Relaxed structures: InSe

In InSe, one Se atom in 14 (site 1 of 2) was replaced by P or S. All runs used one cell of 28 atoms, in which the atoms and the lattice relaxed.

P substituting for Se (site 1 of 2) in InSe (R3m), 1 in 14, relaxed in PBE+D3(BJ) (VASP):
{"group": "R3", "cell": {"a": 10.727, "c": 24.43}, "sites": [["In", "3a", 0, 0, 0.7152], ["In", "3a", 0, 0, 0.8291], ["In", "9b", 0.0454, 0.8191, 0.3767], ["In", "9b", 0.0472, 0.8077, 0.4921], ["In", "9b", 0.1426, 0.4279, 0.714], ["In", "9b", 0.1427, 0.4284, 0.8282], ["P", "3a", 0, 0, 0.3276], ["Se", "3a", 0, 0, 0.5436], ["Se", "9b", 0.0473, 0.81, 0.9961], ["Se", "9b", 0.0475, 0.8094, 0.2131], ["Se", "9b", 0.1427, 0.4267, 0.5464], ["Se", "9b", 0.144, 0.4305, 0.3294]]}
